Relaxed structures: Na3Sr3P2Sb

In Na3Sr3P2Sb, one P atom in 6 was replaced by C, Si or S. All runs used one cell of 27 atoms, in which the atoms and the lattice relaxed.

Na3Sr3P2Sb (P31m), relaxed in r2SCAN (VASP):
{"group": "P31m", "cell": {"a": 7.838, "c": 4.624}, "sites": [["Na", "3c", 0, 0.2543, 0.9993], ["P", "2b", "1/3", "2/3", 0.0007], ["Sb", "1a", 0, 0, 0.4997], ["Sr", "3c", 0, 0.5683, 0.5003]]}

Na3Sr3P2Sb (started in P31m), relaxed in PBEsol (VASP):
{"group": "P-62m", "cell": {"a": 7.775, "c": 4.587}, "sites": [["Na", "3g", 0, 0.7453, 0.5], ["P", "2d", "1/3", "2/3", 0.5], ["Sb", "1a", 0, 0, 0], ["Sr", "3f", 0, 0.4314, 0]]}

C substituting for P in Na3Sr3P2Sb (P31m), 1 in 6, spin-polarized, relaxed in r2SCAN (VASP):
{"group": "R3", "cell": {"a": 13.452, "c": 14.011}, "sites": [["C", "3a", 0, 0, 0.9548], ["Na", "9b", 0.0724, 0.2246, 0.002], ["Na", "9b", 0.0814, 0.5028, 0.3313], ["Na", "9b", 0.0821, 0.498, 0.004], ["P", "3a", 0, 0, 0.3321], ["P", "3a", 0, 0, 0.6572], ["P", "9b", 0.0006, 0.6705, 0.0024], ["Sb", "9b", 0.0055, 0.3353, 0.8345], ["Sr", "9b", 0.1805, 0.1377, 0.8326], ["Sr", "9b", 0.1817, 0.7112, 0.8457], ["Sr", "9b", 0.1892, 0.7131, 0.1661]]}

C substituting for P in Na3Sr3P2Sb (P31m), 1 in 6, spin-polarized, relaxed in PBEsol (VASP):
{"group": "R3", "cell": {"a": 13.337, "c": 13.973}, "sites": [["C", "3a", 0, 0, 0.9436], ["Na", "9b", 0.0694, 0.2176, 0.0022], ["Na", "9b", 0.0803, 0.5015, 0.3306], ["Na", "9b", 0.0815, 0.2513, 0.3387], ["P", "3a", 0, 0, 0.3325], ["P", "3a", 0, 0, 0.6548], ["P", "9b", 0.0003, 0.6704, 0.004], ["Sb", "9b", 0.0074, 0.3367, 0.8348], ["Sr", "9b", 0.1794, 0.711, 0.8499], ["Sr", "9b", 0.1805, 0.1375, 0.8297], ["Sr", "9b", 0.1894, 0.7137, 0.1664]]}

Si substituting for P in Na3Sr3P2Sb (P31m), 1 in 6, spin-polarized, relaxed in r2SCAN (VASP):
{"group": "R3", "cell": {"a": 13.607, "c": 14.02}, "sites": [["Na", "9b", 0.0808, 0.502, 0.6663], ["Na", "9b", 0.081, 0.5019, 0.3328], ["Na", "9b", 0.0846, 0.2485, 0.3345], ["P", "3a", 0, 0, 0.3367], ["P", "3a", 0, 0, 0.6636], ["P", "9b", 0.0001, 0.6663, 0], ["Sb", "9b", 0, 0.3325, 0.1668], ["Si", "3a", 0, 0, 0.9995], ["Sr", "9b", 0.1882, 0.7114, 0.8375], ["Sr", "9b", 0.1884, 0.1426, 0.5009], ["Sr", "9b", 0.189, 0.7127, 0.4947]]}

Si substituting for P in Na3Sr3P2Sb (P31m), 1 in 6, spin-polarized, relaxed in PBEsol (VASP):
{"group": "R3", "cell": {"a": 13.501, "c": 13.894}, "sites": [["Na", "9b", 0.0811, 0.5013, 0.666], ["Na", "9b", 0.0816, 0.5021, 0.9998], ["Na", "9b", 0.0837, 0.2479, 0.6677], ["P", "3a", 0, 0, 0.6698], ["P", "3a", 0, 0, 0.9971], ["P", "9b", 0.0001, 0.6661, 0.3333], ["Sb", "9b", 0, 0.3324, 0.5001], ["Si", "3a", 0, 0, 0.3327], ["Sr", "9b", 0.188, 0.7111, 0.1704], ["Sr", "9b", 0.1884, 0.1429, 0.8344], ["Sr", "9b", 0.1888, 0.7124, 0.8285]]}

S substituting for P in Na3Sr3P2Sb (P31m), 1 in 6, relaxed in r2SCAN (VASP):
{"group": "R3", "cell": {"a": 13.47, "c": 14.053}, "sites": [["Na", "9b", 0.0824, 0.2452, 0.3351], ["Na", "9b", 0.0839, 0.5023, 0.6646], ["Na", "9b", 0.0841, 0.5016, 0.3337], ["P", "3a", 0, 0, 0.0005], ["P", "3a", 0, 0, 0.6652], ["P", "9b", 0.0006, 0.6699, 0.3334], ["S", "3a", 0, 0, 0.3332], ["Sb", "9b", 0.0015, 0.3369, 0.8334], ["Sr", "9b", 0.1851, 0.7088, 0.828], ["Sr", "9b", 0.1854, 0.7105, 0.1728], ["Sr", "9b", 0.1886, 0.1434, 0.8328]]}

S substituting for P in Na3Sr3P2Sb (P31m), 1 in 6, relaxed in PBEsol (VASP):
{"group": "R3", "cell": {"a": 13.363, "c": 13.947}, "sites": [["Na", "9b", 0.0829, 0.2455, 0.3348], ["Na", "9b", 0.0839, 0.5025, 0.6646], ["Na", "9b", 0.084, 0.249, 0.6675], ["P", "3a", 0, 0, 0.0004], ["P", "3a", 0, 0, 0.6654], ["P", "9b", 0.0007, 0.6695, 0.3333], ["S", "3a", 0, 0, 0.3328], ["Sb", "9b", 0.0011, 0.3369, 0.8334], ["Sr", "9b", 0.1854, 0.7092, 0.8283], ["Sr", "9b", 0.1855, 0.7104, 0.1725], ["Sr", "9b", 0.1888, 0.1434, 0.8329]]}
